Relaxed structures: MgPb3S3Se

In MgPb3S3Se, every Mg atom was replaced by Be, Zn, Cd or Hg. Each began in the structure of MgPb3S3Se, and the atoms and the lattice relaxed within its symmetry.

MgPb3S3Se (Pmmm), unstable to distortion according to a learned potential, relaxed in r2SCAN (VASP):
{"group": "Pmmm", "cell": {"a": 4.082, "b": 5.924, "c": 8.404}, "sites": [["Mg", "1h", 0.5, 0.5, 0.5], ["Pb", "1f", 0.5, 0.5, 0], ["Pb", "2q", 0, 0, 0.2647], ["S", "1d", 0.5, 0, 0.5], ["S", "2r", 0, 0.5, 0.2853], ["Se", "1b", 0.5, 0, 0]]}

MgPb3S3Se (Pmmm), unstable to distortion according to a learned potential, relaxed in PBEsol (VASP):
{"group": "Pmmm", "cell": {"a": 4.049, "b": 5.86, "c": 8.302}, "sites": [["Mg", "1h", 0.5, 0.5, 0.5], ["Pb", "1f", 0.5, 0.5, 0], ["Pb", "2q", 0, 0, 0.2639], ["S", "1d", 0.5, 0, 0.5], ["S", "2r", 0, 0.5, 0.2834], ["Se", "1b", 0.5, 0, 0]]}

BePb3S3Se (Pmmm), unstable to distortion according to a learned potential, relaxed in PBEsol (VASP):
{"group": "Pmmm", "cell": {"a": 3.763, "b": 5.806, "c": 8.525}, "sites": [["Be", "1h", 0.5, 0.5, 0.5], ["Pb", "1f", 0.5, 0.5, 0], ["Pb", "2q", 0, 0, 0.2693], ["S", "1d", 0.5, 0, 0.5], ["S", "2r", 0, 0.5, 0.3211], ["Se", "1b", 0.5, 0, 0]]}

ZnPb3S3Se (Pmmm), unstable to distortion according to a learned potential, relaxed in PBEsol (VASP):
{"group": "Pmmm", "cell": {"a": 3.967, "b": 5.851, "c": 8.31}, "sites": [["Pb", "1f", 0.5, 0.5, 0], ["Pb", "2q", 0, 0, 0.2667], ["S", "1d", 0.5, 0, 0.5], ["S", "2r", 0, 0.5, 0.2955], ["Se", "1b", 0.5, 0, 0], ["Zn", "1h", 0.5, 0.5, 0.5]]}

CdPb3S3Se (Pmmm), relaxed in PBEsol (VASP):
{"group": "Pmmm", "cell": {"a": 4.096, "b": 5.889, "c": 8.282}, "sites": [["Cd", "1h", 0.5, 0.5, 0.5], ["Pb", "1f", 0.5, 0.5, 0], ["Pb", "2q", 0, 0, 0.2634], ["S", "1d", 0.5, 0, 0.5], ["S", "2r", 0, 0.5, 0.2755], ["Se", "1b", 0.5, 0, 0]]}

HgPb3S3Se (Pmmm), unstable to distortion according to a learned potential, relaxed in PBEsol (VASP):
{"group": "Pmmm", "cell": {"a": 4.114, "b": 5.909, "c": 8.257}, "sites": [["Hg", "1h", 0.5, 0.5, 0.5], ["Pb", "1f", 0.5, 0.5, 0], ["Pb", "2q", 0, 0, 0.2632], ["S", "1d", 0.5, 0, 0.5], ["S", "2r", 0, 0.5, 0.2693], ["Se", "1b", 0.5, 0, 0]]}

CdPb3S3Se (Pmmm), held on the lattice of MgPb3S3Se, relaxed in r2SCAN (VASP):
{"group": "Pmmm", "cell": {"a": 4.078, "b": 5.941, "c": 8.395}, "sites": [["Cd", "1h", 0.5, 0.5, 0.5], ["Pb", "1f", 0.5, 0.5, 0], ["Pb", "2q", 0, 0, 0.2636], ["S", "1d", 0.5, 0, 0.5], ["S", "2r", 0, 0.5, 0.2755], ["Se", "1b", 0.5, 0, 0]]}

CdPb3S3Se (Pmmm), held on the lattice of MgPb3S3Se, relaxed in PBEsol (VASP):
{"group": "Pmmm", "cell": {"a": 4.036, "b": 5.878, "c": 8.302}, "sites": [["Cd", "1h", 0.5, 0.5, 0.5], ["Pb", "1f", 0.5, 0.5, 0], ["Pb", "2q", 0, 0, 0.2633], ["S", "1d", 0.5, 0, 0.5], ["S", "2r", 0, 0.5, 0.2755], ["Se", "1b", 0.5, 0, 0]]}
